Relaxed structures: HfNiPb

In HfNiPb, every Ni atom was replaced by Pd or Pt. Each began in the structure of HfNiPb, and the atoms and the lattice relaxed within its symmetry.

HfNiPb (F-43m), relaxed in r2SCAN (VASP):
{"group": "F-43m", "cell": {"a": 6.154}, "sites": [["Hf", "4a", 0, 0, 0], ["Ni", "4c", 0.25, 0.25, 0.25], ["Pb", "4b", 0, 0, 0.5]]}

HfNiPb (F-43m), relaxed in OFR2 (VASP):
{"group": "F-43m", "cell": {"a": 6.121}, "sites": [["Hf", "4a", 0, 0, 0], ["Ni", "4c", 0.25, 0.25, 0.25], ["Pb", "4b", 0, 0, 0.5]]}

HfNiPb (F-43m), relaxed in rSCAN (GPAW):
{"group": "F-43m", "cell": {"a": 6.155}, "sites": [["Hf", "4a", 0, 0, 0], ["Ni", "4c", 0.25, 0.25, 0.25], ["Pb", "4b", 0, 0, 0.5]]}

HfPdPb (F-43m), relaxed in r2SCAN (VASP):
{"group": "F-43m", "cell": {"a": 6.403}, "sites": [["Hf", "4a", 0, 0, 0], ["Pb", "4b", 0, 0, 0.5], ["Pd", "4c", 0.25, 0.25, 0.25]]}

HfPdPb (F-43m), relaxed in OFR2 (VASP):
{"group": "F-43m", "cell": {"a": 6.362}, "sites": [["Hf", "4a", 0, 0, 0], ["Pb", "4b", 0, 0, 0.5], ["Pd", "4c", 0.25, 0.25, 0.25]]}

HfPdPb (F-43m), relaxed in rSCAN (GPAW):
{"group": "F-43m", "cell": {"a": 6.405}, "sites": [["Hf", "4a", 0, 0, 0], ["Pb", "4b", 0, 0, 0.5], ["Pd", "4c", 0.25, 0.25, 0.25]]}

HfPtPb (F-43m), relaxed in OFR2 (VASP):
{"group": "F-43m", "cell": {"a": 6.393}, "sites": [["Hf", "4a", 0, 0, 0], ["Pb", "4b", 0, 0, 0.5], ["Pt", "4c", 0.25, 0.25, 0.25]]}

HfPtPb (F-43m), relaxed in rSCAN (GPAW):
{"group": "F-43m", "cell": {"a": 6.432}, "sites": [["Hf", "4a", 0, 0, 0], ["Pb", "4b", 0, 0, 0.5], ["Pt", "4c", 0.25, 0.25, 0.25]]}

HfPtPb (F-43m), held on the lattice of HfNiPb, relaxed in r2SCAN (VASP):
{"group": "F-43m", "cell": {"a": 6.154}, "sites": [["Hf", "4a", 0, 0, 0], ["Pb", "4b", 0, 0, 0.5], ["Pt", "4c", 0.25, 0.25, 0.25]]}

HfPtPb (F-43m), held on the lattice of HfNiPb, relaxed in PBEsol (VASP):
{"group": "F-43m", "cell": {"a": 6.119}, "sites": [["Hf", "4a", 0, 0, 0], ["Pb", "4b", 0, 0, 0.5], ["Pt", "4c", 0.25, 0.25, 0.25]]}

HfPtPb (F-43m), held on the lattice of HfNiPb, relaxed in OFR2 (VASP):
{"group": "F-43m", "cell": {"a": 6.121}, "sites": [["Hf", "4a", 0, 0, 0], ["Pb", "4b", 0, 0, 0.5], ["Pt", "4c", 0.25, 0.25, 0.25]]}

HfPtPb (F-43m), held on the lattice of HfNiPb, relaxed in rSCAN (GPAW):
{"group": "F-43m", "cell": {"a": 6.155}, "sites": [["Hf", "4a", 0, 0, 0], ["Pb", "4b", 0, 0, 0.5], ["Pt", "4c", 0.25, 0.25, 0.25]]}
